Relaxed structures: Au3Cu2

In Au3Cu2, every Cu atom was replaced by Mn, Zn, Pd or Ag. Each began in the structure of Au3Cu2, and the atoms and the lattice relaxed within its symmetry.

Au3Cu2 (Immm), relaxed in HSE06:
{"group": "Immm", "cell": {"a": 2.939, "b": 3.449, "c": 15.191}, "sites": [["Au", "2a", 0, 0, 0], ["Au", "4i", 0, 0, 0.1915], ["Cu", "4i", 0, 0, 0.4032]]}

Au3Cu2 (Immm), relaxed in HSE12:
{"group": "Immm", "cell": {"a": 2.941, "b": 3.448, "c": 15.194}, "sites": [["Au", "2a", 0, 0, 0], ["Au", "4i", 0, 0, 0.1915], ["Cu", "4i", 0, 0, 0.4032]]}

Au3Zn2 (Immm), relaxed in HSE12:
{"group": "Immm", "cell": {"a": 3.127, "b": 3.47, "c": 14.947}, "sites": [["Au", "2a", 0, 0, 0], ["Au", "4i", 0, 0, 0.1922], ["Zn", "4i", 0, 0, 0.3985]]}

Au3Pd2 (Immm), relaxed in r2SCAN:
{"group": "Immm", "cell": {"a": 2.923, "b": 3.941, "c": 14.27}, "sites": [["Au", "2a", 0, 0, 0], ["Au", "4i", 0, 0, 0.1986], ["Pd", "4i", 0, 0, 0.4006]]}

Au3Pd2 (Immm), relaxed in HSE06:
{"group": "Immm", "cell": {"a": 2.917, "b": 3.947, "c": 14.297}, "sites": [["Au", "2a", 0, 0, 0], ["Au", "4i", 0, 0, 0.1987], ["Pd", "4i", 0, 0, 0.4003]]}

Au3Pd2 (Immm), relaxed in HSE12:
{"group": "Immm", "cell": {"a": 2.915, "b": 3.95, "c": 14.295}, "sites": [["Au", "2a", 0, 0, 0], ["Au", "4i", 0, 0, 0.1987], ["Pd", "4i", 0, 0, 0.4003]]}

Au3Ag2 (Immm), relaxed in PBEsol:
{"group": "Immm", "cell": {"a": 2.854, "b": 4.105, "c": 14.358}, "sites": [["Ag", "4i", 0, 0, 0.4001], ["Au", "2a", 0, 0, 0], ["Au", "4i", 0, 0, 0.1993]]}

Au3Ag2 (Immm), relaxed in r2SCAN:
{"group": "Immm", "cell": {"a": 2.907, "b": 4.128, "c": 14.511}, "sites": [["Ag", "4i", 0, 0, 0.4], ["Au", "2a", 0, 0, 0], ["Au", "4i", 0, 0, 0.1992]]}

Au3Ag2 (Immm), relaxed in HSE12:
{"group": "Immm", "cell": {"a": 2.89, "b": 4.205, "c": 14.463}, "sites": [["Ag", "4i", 0, 0, 0.3999], ["Au", "2a", 0, 0, 0], ["Au", "4i", 0, 0, 0.1996]]}

Au3Zn2 (Immm), held on the lattice of Au3Cu2, relaxed in PBEsol:
{"group": "Immm", "cell": {"a": 2.878, "b": 3.403, "c": 15.11}, "sites": [["Au", "2a", 0, 0, 0], ["Au", "4i", 0, 0, 0.1917], ["Zn", "4i", 0, 0, 0.4014]]}

Au3Zn2 (Immm), held on the lattice of Au3Cu2, relaxed in r2SCAN:
{"group": "Immm", "cell": {"a": 2.901, "b": 3.429, "c": 15.252}, "sites": [["Au", "2a", 0, 0, 0], ["Au", "4i", 0, 0, 0.1913], ["Zn", "4i", 0, 0, 0.4015]]}

Au3Zn2 (Immm), held on the lattice of Au3Cu2, relaxed in HSE12:
{"group": "Immm", "cell": {"a": 2.94, "b": 3.451, "c": 15.184}, "sites": [["Au", "2a", 0, 0, 0], ["Au", "4i", 0, 0, 0.192], ["Zn", "4i", 0, 0, 0.4009]]}
